Computed properties of Ag2HgGeS2TeSe (P1)

This crystal was derived from Ag2HgSnS2Se2 (C2) by replacing 50% of the Se by Te in an ordered pattern, then replacing Sn by Ge.

How was it computed?
Structure relaxed by r2SCAN in our DFT code. Relaxed separately: the hybrid HSE06 (our DFT code) and PBEsol (our DFT code).

Computing times, on virtual CPUs of a shared AMD EPYC server
Method | k-points | One run
r2SCAN (our DFT code) | 7×7×7 | 2.8 min on 2 CPUs
PBEsol (our DFT code) | 7×7×7 | 4 min on 1 CPU
TASK (VASP) | 7×7×7 | not given
HSE06 (our DFT code) | 7×7×7 | 2 min on 12 CPUs
One run is the wall time to compute the 8-atom cell from scratch, at fixed geometry with those k-points, plus any analysis of its bands, orbitals and charges, which differs between methods.

Spin-orbit coupling is left out of the properties listed below, though the crystal holds Hg and Te. The formation energy's elemental references include the S8 molecule.

Where are the atoms?
The crystal is triclinic (P1). Its primitive cell in POSCAR format:
Ag2HgGeS2TeSe
1.0
6.636 -2.9211 0.0631
6.6368 2.9246 -0.0092
-2.5167 -0.066 5.3115
S Te Se Ag Ge Hg
2 1 1 2 1 1
Direct
0.8683 0.3348 0.3607
0.661 0.1104 0.6235
0.3547 0.9179 0.8461
0.0966 0.6446 0.1583
0.2551 0.2519 0.321
0.8082 0.7066 0.7061
0.9692 0.0194 0.4865
0.4727 0.5288 0.9978

Ag has 2 S at 2.51 to 2.54, 1 Se at 2.66 to 2.69 and 1 Te at 2.82 to 2.84 Å; Hg has 2 S at 2.66 to 2.70, 1 Se at 2.69 and 1 Te at 2.77 Å; Ge has 2 S at 2.23 to 2.24, 1 Se at 2.40 and 1 Te at 2.61 Å.

What is known of its stability?
At 0 K, r2SCAN finds no imaginary vibration at the zone centre.

What does the calculation predict?
Property | r2SCAN | HSE06 | PBEsol
Band gap (eV) | 0.21 | 0.75 | 0.00
Formation energy (eV/atom) | −0.240 | −0.267 | −0.170
Volume per atom (Å³) | 25.80 | 26.13 | 25.03
Harmonic-mean electron mass (m_e) | n/a | 0.103 | n/a
Highest TO phonon at Γ (cm⁻¹) | 361 | n/a | 352

The r2SCAN gap is so narrow that the bands may be crossed or inverted.